Relaxed structures: Ti4Ru5Ni

Biaxial strain was applied to Ti4Ru5Ni in the (110) plane. Positive strain is tensile. The atoms and the rest of the lattice relaxed, so that the only stress is the imposed one.

Ti4Ru5Ni (P4/mmm), -0.5% biaxial strain in the (110) plane, spin-polarized, relaxed in PBEsol:
{"group": "Cmmm", "cell": {"a": 4.296, "b": 4.335, "c": 14.67}, "sites": [["Ni", "2b", 0, 0.5, 0], ["Ru", "2d", 0, 0, 0.5], ["Ru", "4k", 0, 0, 0.0915], ["Ru", "4k", 0, 0, 0.295], ["Ti", "4l", 0, 0.5, 0.1879], ["Ti", "4l", 0, 0.5, 0.3959]]}

Ti4Ru5Ni (P4/mmm), -1% biaxial strain in the (110) plane, spin-polarized, relaxed in PBEsol:
{"group": "Cmmm", "cell": {"a": 4.274, "b": 4.353, "c": 14.596}, "sites": [["Ni", "2b", 0, 0.5, 0], ["Ru", "2d", 0, 0, 0.5], ["Ru", "4k", 0, 0, 0.0915], ["Ru", "4k", 0, 0, 0.295], ["Ti", "4l", 0, 0.5, 0.1878], ["Ti", "4l", 0, 0.5, 0.3958]]}

Ti4Ru5Ni (P4/mmm), -1.5% biaxial strain in the (110) plane, spin-polarized, relaxed in PBEsol:
{"group": "Cmmm", "cell": {"a": 4.253, "b": 4.37, "c": 14.523}, "sites": [["Ni", "2b", 0, 0.5, 0], ["Ru", "2d", 0, 0, 0.5], ["Ru", "4k", 0, 0, 0.0915], ["Ru", "4k", 0, 0, 0.2949], ["Ti", "4l", 0, 0.5, 0.1877], ["Ti", "4l", 0, 0.5, 0.3958]]}

Ti4Ru5Ni (P4/mmm), -1.5% biaxial strain in the (110) plane, other dimensions held, spin-polarized, relaxed in PBEsol:
{"group": "Cmmm", "cell": {"a": 4.253, "b": 4.318, "c": 14.523}, "sites": [["Ni", "2b", 0, 0.5, 0], ["Ru", "2d", 0, 0, 0.5], ["Ru", "4k", 0, 0, 0.0916], ["Ru", "4k", 0, 0, 0.295], ["Ti", "4l", 0, 0.5, 0.1879], ["Ti", "4l", 0, 0.5, 0.3959]]}
